Relaxed structures: Ti2N

In Ti2N, every Ti atom was replaced by Si or Mo. Each began in the structure of Ti2N, and the atoms and the lattice relaxed within its symmetry.

Si2N (P42/mnm), unstable to distortion according to a learned potential, relaxed in r2SCAN:
{"group": "P4_2/mnm", "cell": {"a": 6.844, "c": 2.931}, "sites": [["N", "2a", 0, 0, 0], ["Si", "4f", 0.1673, 0.1673, 0]]}

Si2N (P42/mnm), unstable to distortion according to a learned potential, relaxed in PBEsol:
{"group": "P4_2/mnm", "cell": {"a": 6.421, "c": 2.83}, "sites": [["N", "2a", 0, 0, 0], ["Si", "4f", 0.1795, 0.1795, 0]]}

Si2N (P42/mnm), unstable to distortion according to a learned potential, relaxed in r2SCAN+SOC:
{"group": "P4_2/mnm", "cell": {"a": 6.841, "c": 2.93}, "sites": [["N", "2a", 0, 0, 0], ["Si", "4f", 0.1674, 0.1674, 0]]}

Mo2N (P42/mnm), unstable to distortion according to a learned potential, relaxed in r2SCAN+SOC:
{"group": "P4_2/mnm", "cell": {"a": 5.044, "c": 2.915}, "sites": [["Mo", "4f", 0.2174, 0.7826, 0.5], ["N", "2a", 0, 0, 0]]}

Mo2N (P42/mnm), held on the lattice of Ti2N, relaxed in r2SCAN+SOC:
{"group": "P4_2/mnm", "cell": {"a": 4.935, "c": 3.022}, "sites": [["Mo", "4f", 0.2138, 0.7862, 0.5], ["N", "2a", 0, 0, 0]]}
